Relaxed structures: Co2PtNiSi4

In Co2PtNiSi4, a fraction x of the Pt atoms was replaced by Ir. Every composition used one cell of 16 atoms with 2 of these sites, and the atoms and the lattice relaxed.

Co2PtNiSi4 (Pm), relaxed in PBEsol (VASP):
{"group": "Pm", "cell": {"a": 5.17, "b": 3.32, "c": 5.773, "beta": 90.57}, "sites": [["Co", "1a", 0.0095, 0, 0.8039], ["Co", "1b", 0.9951, 0.5, 0.1943], ["Ni", "1a", 0.5053, 0, 0.6983], ["Pt", "1b", 0.4947, 0.5, 0.3068], ["Si", "1a", 0.1598, 0, 0.4283], ["Si", "1a", 0.7032, 0, 0.0675], ["Si", "1b", 0.3007, 0.5, 0.911], ["Si", "1b", 0.8317, 0.5, 0.5899]]}

Co2IrNiSi4 (Pm), relaxed in PBEsol (VASP):
{"group": "Pm", "cell": {"a": 5.321, "b": 3.07, "c": 5.951, "beta": 90.67}, "sites": [["Co", "1a", 0.996, 0, 0.1954], ["Co", "1b", 0.0071, 0.5, 0.8022], ["Ir", "1a", 0.4957, 0, 0.3065], ["Ni", "1b", 0.5026, 0.5, 0.6992], ["Si", "1a", 0.304, 0, 0.928], ["Si", "1a", 0.8248, 0, 0.5758], ["Si", "1b", 0.1675, 0.5, 0.4381], ["Si", "1b", 0.7023, 0.5, 0.0549]]}
